Computed properties of WMo7N8 (Cm)

The starting structure is that of MoN (P6_3mc), with 1/8 of the Mo replaced by W in one ordered arrangement.

How was it computed?
Structure relaxed by PBE in the program Quantum ESPRESSO.

Computing times, on virtual CPUs of a shared server
Method | k-points | One run
PBE (Quantum ESPRESSO) | 7×7×6 | 4.7 min on 16 CPUs
r2SCAN (VASP) | 7×7×6 | not given
One run is the wall time to compute the 16-atom cell from scratch, at fixed geometry with those k-points, plus any analysis of its bands, orbitals and charges, which differs between methods.

The density of states is a broadened average over interpolated bands, and can be 20% or more from the value at the Fermi level itself. The k-mesh alone can make changes of about 3% in the density of states, so its trend here is hardly resolved.

What does the calculation predict?
Property | PBE
Formation energy (eV/atom) | −0.407
Volume per atom (Å³) | 10.12
Density of states within 0.4 eV of E_F (states/eV per atom) | 0.40

It has no band gap in PBE, and the states at the Fermi level are mainly Mo d.

What is known of its stability?
The machine-learned potential MACE-MPA-0 relaxes the crystal into a higher symmetry, or very nearly so.

Where are the atoms?
The crystal is monoclinic (Cm). Its primitive cell in extended XYZ format, in Å:
16
Lattice="4.9839 -2.8677 -0.0013 4.9839 2.8677 -0.0013 -0.0015 0 5.6671" pbc="T T T"
N 4.162 -1.427 1.409
N 5.81 -1.424 4.234
N 8.303 0 4.316
N 1.659 0 1.48
N 4.162 1.427 1.409
N 5.81 1.424 4.234
N 3.331 0 4.409
N 6.634 0 1.579
Mo 2.58 1.36 2.879
Mo 7.384 1.36 0.044
Mo 5.089 0 0.048
Mo 2.58 -1.36 2.879
Mo 7.384 -1.36 0.044
Mo 9.882 0 2.898
Mo 0.082 0 0.065
W 4.881 0 2.881